Relaxed structures: KLaZr2O6

Biaxial strain was applied to KLaZr2O6 in the (100) plane. Positive strain is tensile. The atoms and the rest of the lattice relaxed, so that the only stress is the imposed one.

KLaZr2O6 (I-42m), unstable to distortion according to a learned potential, relaxed in PBEsol (VASP):
{"group": "I-42m", "cell": {"a": 5.711, "c": 8.391}, "sites": [["K", "2b", 0, 0, 0.5], ["La", "2a", 0, 0, 0], ["O", "4c", 0, 0.5, 0], ["O", "8i", 0.1882, 0.1882, 0.7752], ["Zr", "4d", 0, 0.5, 0.25]]}

KLaZr2O6 (I-42m), +1.5% biaxial strain in the (100) plane, relaxed in PBEsol (VASP):
{"group": "I222", "cell": {"a": 5.633, "b": 5.796, "c": 8.516}, "sites": [["K", "2c", 0, 0, 0.5], ["La", "2a", 0, 0, 0], ["O", "2b", 0, 0.5, 0.5], ["O", "2d", 0, 0.5, 0], ["O", "8k", 0.1871, 0.1892, 0.7766], ["Zr", "4j", 0, 0.5, 0.2489]]}

KLaZr2O6 (I-42m), +3% biaxial strain in the (100) plane, relaxed in PBEsol (VASP):
{"group": "I222", "cell": {"a": 5.556, "b": 5.882, "c": 8.642}, "sites": [["K", "2c", 0, 0, 0.5], ["La", "2a", 0, 0, 0], ["O", "2b", 0, 0.5, 0.5], ["O", "2d", 0, 0.5, 0], ["O", "8k", 0.1863, 0.1902, 0.7781], ["Zr", "4j", 0, 0.5, 0.2475]]}

KLaZr2O6 (I-42m), +4.5% biaxial strain in the (100) plane, relaxed in PBEsol (VASP):
{"group": "I222", "cell": {"a": 5.48, "b": 5.968, "c": 8.768}, "sites": [["K", "2c", 0, 0, 0.5], ["La", "2a", 0, 0, 0], ["O", "2b", 0, 0.5, 0.5], ["O", "2d", 0, 0.5, 0], ["O", "8k", 0.1857, 0.1911, 0.7796], ["Zr", "4j", 0, 0.5, 0.2459]]}

KLaZr2O6 (I-42m), +4.5% biaxial strain in the (100) plane, other dimensions held, relaxed in PBEsol (VASP):
{"group": "I222", "cell": {"a": 5.711, "b": 5.968, "c": 8.768}, "sites": [["K", "2c", 0, 0, 0.5], ["La", "2a", 0, 0, 0], ["O", "2b", 0, 0.5, 0.5], ["O", "2d", 0, 0.5, 0], ["O", "8k", 0.1907, 0.1928, 0.7795], ["Zr", "4j", 0, 0.5, 0.248]]}
